Relaxed structures from a DFT study of As on Ga's site in ZnInGaO4 (R3m); ordered model, neutral

They can include metastable forms, forms that only their symmetry keeps from distorting, and reference structures, such as a clean host or a free molecule. Many lattices were held, and may come from another functional.

A supercell with the defect (1 As, 8 Ga, 9 In, 36 O and 9 Zn atoms), relaxed in r2SCAN:
63
Lattice="-4.9757 -8.6182 0 -9.9514 0 0 3.3171 -3.8303 -8.603" pbc="T T T"
Zn -1.593 -6.663 -8.589
Zn -6.649 -3.833 -8.577
O -6.633 -7.68 -8.052
O -3.319 -7.655 -8.141
O 0.042 -7.691 -8.079
O -1.665 -4.733 -8.076
O -8.313 -10.543 -8.044
O -4.992 -10.515 -8.05
O -1.69 -10.522 -8.027
O -4.987 -4.813 -8.028
O 1.64 -4.795 -8.032
O -1.364 -6.535 -6.151
Ga -8.322 -10.55 -6.069
Ga -11.618 -10.528 -6.064
Ga -5.016 -10.524 -6.07
O -9.962 -9.575 -6.091
O -6.672 -9.595 -6.088
O -3.374 -9.554 -6.099
Ga -9.873 -7.663 -6.081
Ga -6.654 -7.698 -6.069
As -3.28 -7.628 -6.103
O -5.002 -6.756 -6.1
O -8.247 -6.703 -6.076
Ga -8.299 -4.788 -6.07
Ga -4.981 -4.792 -6.065
Ga -1.622 -4.72 -6.081
O -6.636 -3.826 -6.095
O -3.324 -3.839 -6.091
O 0.021 -3.785 -6.076
O -9.951 -7.689 -4.107
O -6.627 -7.679 -4.111
O -8.302 -4.791 -4.124
O -4.989 -4.815 -4.127
O -1.683 -4.772 -4.109
O -6.667 -1.908 -4.127
O -3.339 -1.926 -4.116
O -0.012 -1.895 -4.113
O -3.347 -7.675 -4.044
In -8.302 -6.713 -3.062
In -9.966 -3.83 -3.063
In -6.641 -3.831 -3.051
In -13.289 -9.582 -2.998
In -9.963 -9.581 -3.032
In -6.649 -9.582 -3.032
In -11.607 -6.7 -3.042
In -4.994 -6.714 -2.999
In -3.329 -3.834 -3.033
O -11.618 -8.621 -1.978
O -8.293 -8.617 -1.982
O -9.954 -5.745 -1.994
O -6.653 -5.747 -1.997
O -3.326 -5.747 -1.979
O -8.306 -2.884 -1.997
O -4.987 -2.877 -1.979
O -1.659 -2.87 -1.985
O -4.999 -8.629 -1.939
Zn -11.627 -8.62 -0.012
Zn -8.289 -8.598 -0.018
Zn -9.978 -5.757 -0.025
Zn -6.656 -5.76 -0.041
Zn -3.329 -5.756 -0.013
Zn -11.595 -2.873 -0.02
Zn -8.324 -2.877 -0.04

A supercell with the defect (1 As, 24 Ga, 25 In, 100 O and 25 Zn atoms), relaxed in r2SCAN:
175
Lattice="-8.2929 -4.7879 8.603 0 9.5758 8.603 -8.2929 4.7879 -8.603" pbc="T T T"
Ga -9.954 3.828 -6.074
Ga -6.643 3.832 -6.072
O -8.298 4.784 -6.094
Ga -8.295 6.694 -6.072
O -9.948 3.832 -4.12
O -6.639 3.839 -4.115
O -8.287 6.694 -4.114
In -9.956 1.913 -3.062
In -6.635 1.916 -3.059
In -11.614 4.784 -3.062
In -9.95 7.659 -3.058
In -13.273 1.913 -3.046
In -3.317 1.918 -3.048
In -8.289 4.79 -3.027
In -4.98 4.787 -3.024
In -6.637 7.657 -3.023
In -8.29 10.531 -3.048
O -11.614 2.87 -1.992
O -8.299 2.862 -1.995
O -4.98 2.862 -1.987
O -9.964 5.744 -1.995
O -6.631 5.747 -1.951
O -8.304 8.619 -1.986
Zn -6.635 0.006 -0.011
Zn -8.308 2.835 -0.041
Zn -11.631 2.861 -0.022
Zn -4.967 2.853 -0.019
Zn -9.995 5.752 -0.041
Zn -6.535 5.8 0.04
Zn -8.305 8.633 -0.019
O -4.9 4.747 0.515
O -8.298 4.786 0.488
O -6.632 7.744 0.516
O -13.282 1.907 0.555
O -9.97 1.91 0.554
O -6.647 1.927 0.573
O -3.309 1.9 0.555
O -11.627 4.774 0.553
O -9.949 7.644 0.573
O -8.301 10.547 0.556
O -6.313 5.928 2.39
Ga -11.616 -0.953 2.532
Ga -8.292 -0.951 2.529
Ga -4.977 -0.957 2.525
O -13.277 -0.007 2.51
O -9.959 -0.007 2.521
O -6.632 0.009 2.517
O -3.319 -0.005 2.518
Ga -13.293 1.901 2.533
Ga -9.995 1.894 2.532
Ga -6.627 1.925 2.534
Ga -3.313 1.908 2.524
O -14.937 2.868 2.51
O -11.64 2.855 2.516
O -8.35 2.883 2.482
O -4.964 2.876 2.511
O -1.654 2.866 2.518
Ga -14.927 4.78 2.532
Ga -11.654 4.761 2.532
As -8.261 4.811 2.463
Ga -4.871 4.794 2.517
Ga -1.618 4.779 2.527
O -13.281 5.743 2.522
O -9.981 5.694 2.482
O -3.237 5.751 2.515
Ga -13.263 7.659 2.529
Ga -9.941 7.662 2.534
Ga -6.577 7.744 2.517
Ga -3.311 7.664 2.53
O -11.603 8.617 2.517
O -8.284 8.624 2.512
O -4.931 8.683 2.515
Ga -11.611 10.532 2.526
Ga -8.296 10.539 2.524
Ga -4.963 10.572 2.527
O -9.957 11.491 2.518
O -6.638 11.497 2.518
O -11.619 -0.951 4.486
O -8.294 -0.956 4.48
O -4.982 -0.961 4.479
O -13.282 1.907 4.489
O -9.947 1.923 4.482
O -6.658 1.936 4.472
O -3.32 1.913 4.478
O -14.927 4.776 4.487
O -11.603 4.787 4.484
O -4.961 4.779 4.489
O -1.644 4.781 4.485
O -9.946 7.63 4.473
O -13.268 7.659 4.48
O -6.635 7.676 4.488
O -3.318 7.659 4.481
O -11.616 10.529 4.479
O -8.296 10.531 4.478
O -4.974 10.549 4.485
O -8.309 4.778 4.597
In -9.953 0.001 5.549
In -6.637 0.003 5.543
In -13.269 5.743 5.549
In -11.608 8.614 5.544
In -8.294 -2.873 5.558
In -11.616 2.869 5.555
In -8.299 2.873 5.617
In -4.973 2.876 5.554
In -9.955 5.74 5.616
In -3.31 5.742 5.555
In -6.623 5.751 5.574
In -14.928 8.617 5.558
In -8.289 8.618 5.554
In -4.975 8.625 5.554
In -1.659 8.618 5.552
O -9.952 -1.914 6.614
O -6.637 -1.912 6.615
O -11.6 0.959 6.613
O -8.289 0.95 6.621
O -4.981 0.957 6.607
O -13.263 3.838 6.614
O -6.609 3.825 6.642
O -3.305 3.825 6.624
O -14.927 6.702 6.614
O -11.615 6.711 6.622
O -8.285 6.727 6.641
O -4.967 6.708 6.622
O -1.657 6.705 6.616
O -13.268 9.572 6.615
O -9.954 9.572 6.608
O -6.633 9.588 6.624
O -3.315 9.576 6.616
O -9.982 3.813 6.656
Zn -9.949 -1.922 8.587
Zn -6.643 -1.92 8.588
Zn -11.567 0.958 8.584
Zn -8.276 0.955 8.594
Zn -4.984 0.955 8.58
Zn -9.954 3.829 8.622
Zn -6.622 3.832 8.608
Zn -3.313 3.827 8.593
Zn -13.247 3.866 8.584
Zn -14.932 6.707 8.587
Zn -11.603 6.719 8.595
Zn -8.286 6.713 8.607
Zn -4.974 6.704 8.593
Zn -1.665 6.706 8.587
Zn -13.277 9.57 8.589
Zn -9.957 9.571 8.58
Zn -3.317 9.568 8.586
Zn -0.006 9.572 8.591
O -8.295 -2.88 9.158
O -9.918 -0.014 9.154
O -6.627 -0.008 9.159
O -11.617 2.868 9.166
O -8.285 2.87 9.162
O -4.964 2.863 9.165
O -6.63 5.748 9.164
O -3.317 5.741 9.159
O -13.264 5.78 9.154
O -9.95 5.754 9.162
O -14.934 8.619 9.158
O -11.613 8.629 9.16
O -8.296 8.634 9.165
O -4.98 8.621 9.159
O -1.663 8.615 9.16
O -8.273 0.962 11.119
Ga -8.285 2.876 11.133
O -9.942 3.836 11.109
O -6.626 3.832 11.112
Ga -6.631 5.748 11.133
Ga -9.945 5.751 11.133
O -11.597 6.718 11.119
O -8.287 6.71 11.112
O -4.973 6.705 11.114
O -8.291 2.874 13.084
O -9.949 5.746 13.084
O -6.636 5.744 13.085
O -8.295 4.787 15.221

A supercell with the defect (1 As, 8 Ga, 9 In, 36 O and 9 Zn atoms), relaxed in HSE06:
63
Lattice="-4.9688 -8.6062 0 -9.9376 0 0 3.3125 -3.825 -8.6122" pbc="T T T"
Zn -1.574 -6.647 -8.59
Zn -6.631 -3.826 -8.586
O -4.974 -10.493 -8.055
O -6.609 -7.668 -8.057
O 0.062 -7.685 -8.094
O -3.307 -7.644 -8.125
O -1.655 -4.712 -8.092
O -8.293 -10.526 -8.046
O -1.682 -10.502 -8.022
O -4.969 -4.809 -8.023
O 1.647 -4.786 -8.033
O -1.281 -6.482 -6.176
Ga -11.589 -10.505 -6.068
Ga -8.302 -10.534 -6.073
Ga -5.002 -10.499 -6.074
O -9.934 -9.554 -6.093
O -6.655 -9.581 -6.089
O -3.375 -9.508 -6.101
Ga -6.628 -7.691 -6.074
Ga -9.835 -7.643 -6.088
As -3.263 -7.614 -6.116
O -4.965 -6.773 -6.102
O -8.207 -6.693 -6.078
Ga -8.278 -4.78 -6.075
Ga -4.957 -4.783 -6.069
Ga -1.597 -4.701 -6.088
O -6.614 -3.818 -6.097
O -3.303 -3.831 -6.093
O 0.038 -3.761 -6.078
O -9.923 -7.679 -4.108
O -6.606 -7.668 -4.113
O -8.281 -4.782 -4.129
O -4.973 -4.81 -4.137
O -1.672 -4.758 -4.11
O -6.651 -1.902 -4.137
O -3.327 -1.923 -4.117
O -0.002 -1.887 -4.114
O -3.338 -7.666 -4.044
In -11.582 -6.689 -3.065
In -8.28 -6.702 -3.073
In -9.943 -3.822 -3.074
In -6.621 -3.823 -3.068
In -13.262 -9.563 -3.01
In -9.938 -9.566 -3.039
In -6.629 -9.566 -3.04
In -4.975 -6.706 -3.01
In -3.314 -3.827 -3.04
O -11.593 -8.608 -1.996
O -8.268 -8.601 -1.998
O -9.932 -5.736 -2.013
O -6.631 -5.735 -2.015
O -3.312 -5.738 -1.997
O -8.282 -2.876 -2.015
O -4.973 -2.872 -1.993
O -1.644 -2.862 -2
O -4.983 -8.615 -1.945
Zn -6.638 -5.747 -0.053
Zn -8.301 -2.873 -0.053
Zn -11.602 -8.603 -0.022
Zn -8.267 -8.58 -0.026
Zn -9.956 -5.748 -0.037
Zn -3.313 -5.747 -0.023
Zn -11.566 -2.868 -0.028

A supercell with the defect (1 As, 8 Ga, 9 In, 36 O and 9 Zn atoms), relaxed in PBEsol:
63
Lattice="-4.9748 -8.6167 0 -9.9497 0 0 3.3166 -3.8296 -8.5971" pbc="T T T"
Zn -11.602 -12.44 -8.592
O -3.302 -7.648 -8.151
O -6.63 -7.664 -8.053
O 0.026 -7.661 -8.057
O -1.646 -4.765 -8.055
O -8.286 -10.529 -8.046
O -4.974 -10.523 -8.049
O -1.653 -10.519 -8.041
O -4.964 -4.785 -8.042
O 1.661 -4.785 -8.035
Ga -11.588 -10.537 -6.066
Ga -8.289 -10.534 -6.072
Ga -4.992 -10.539 -6.068
O -9.939 -9.571 -6.091
O -6.638 -9.578 -6.093
O -3.327 -9.621 -6.102
Ga -9.895 -7.659 -6.072
Ga -6.653 -7.673 -6.069
As -3.286 -7.635 -6.097
O -8.27 -6.697 -6.078
O -5.038 -6.684 -6.105
O -1.513 -6.625 -6.106
Ga -8.282 -4.782 -6.069
Ga -4.973 -4.767 -6.067
Ga -1.628 -4.746 -6.072
O -6.623 -3.822 -6.092
O -3.307 -3.828 -6.091
O 0.017 -3.812 -6.078
O -9.944 -7.666 -4.109
O -6.617 -7.667 -4.111
O -3.314 -7.66 -4.052
O -8.282 -4.783 -4.121
O -4.966 -4.795 -4.117
O -1.659 -4.784 -4.11
O -6.635 -1.904 -4.117
O -3.311 -1.914 -4.121
O 0.006 -1.898 -4.112
In -8.283 -6.703 -3.057
In -9.945 -3.824 -3.057
In -13.262 -9.578 -3.004
In -9.94 -9.571 -3.044
In -6.628 -9.572 -3.036
In -11.588 -6.693 -3.012
In -4.976 -6.699 -3.006
In -6.623 -3.824 -3.044
In -3.307 -3.826 -3.045
O -11.591 -8.617 -1.974
O -8.28 -8.611 -1.984
O -4.976 -8.618 -1.959
O -9.93 -5.734 -1.987
O -6.633 -5.741 -1.993
O -3.307 -5.732 -1.976
O -8.288 -2.876 -1.992
O -4.96 -2.866 -1.995
O -1.647 -2.867 -1.986
Zn -11.598 -8.612 -0.01
Zn -8.278 -8.605 -0.02
Zn -6.631 -5.765 -0.033
Zn -9.947 -5.742 -0.019
Zn -3.306 -5.739 -0.011
Zn -8.314 -2.857 -0.031
Zn -1.643 -2.865 -0.022
Zn -4.921 -2.842 -0.03
